GdHgAl (P63/mmc)

GdHgAl was modelled from GdAgPb (P63/mmc; itself made from GdCuPb by substitution) by replacing Ag by Hg, then replacing Pb by Al.

How was it computed?
PBE: plane-wave DFT (VASP), gave the structure
MACE-MPA-0: machine-learned potential, relaxed for itself

Computing times, on virtual CPUs of a shared server
Method | k-points | One run
PBE (VASP) | 8×8×5 | 4.2 min on 8 CPUs
MACE-MPA-0 | n/a | under 1 s on 1 CPU
One run is the wall time to compute the 6-atom cell from scratch, at fixed geometry with those k-points, plus any analysis of its bands, orbitals and charges, which differs between methods.

A machine-learned potential finds that this structure, once disturbed, distorts and gains at least 24 meV per atom. The density of states is a broadened average over interpolated bands, and can be 20% or more from the value at the Fermi level itself. The orbitals' densities at the program's own Fermi level add up to more than the PBE density of states. Two such values in three are over 10% too low, and some by half. PBE: Without U the 4f levels lie too near the Fermi level. The spins were started parallel, and another order may lie lower.

Where are the atoms?
The crystal is hexagonal (P63/mmc). Its primitive cell in fractional coordinates:
a, b, c = 4.691, 4.691, 7.327 Å; α, β, γ = 90°, 90°, 120°
Hg 0.3333 0.6667 0.25
Hg 0.6667 0.3333 0.75
Gd 0 0 0.5
Gd 0 0 0
Al 0.3333 0.6667 0.75
Al 0.6667 0.3333 0.25

What is known of its stability?
At 0 K, MACE-MPA-0 finds it unstable, with imaginary vibration at the zone centre (down to 67i cm⁻¹).

What does the calculation predict?
Property | PBE | MACE-MPA-0
Formation energy (eV/atom) | −0.457 | −0.455
Spin moment per atom (μB) | 2.45 | n/a
Volume per atom (Å³) | 23.27 | 23.08
Bulk modulus (GPa) | n/a | 63
Density of states at E_F (states/eV per atom) | 0.62 | n/a

It has no band gap in PBE, and the states at the Fermi level are mainly Gd f and Gd d.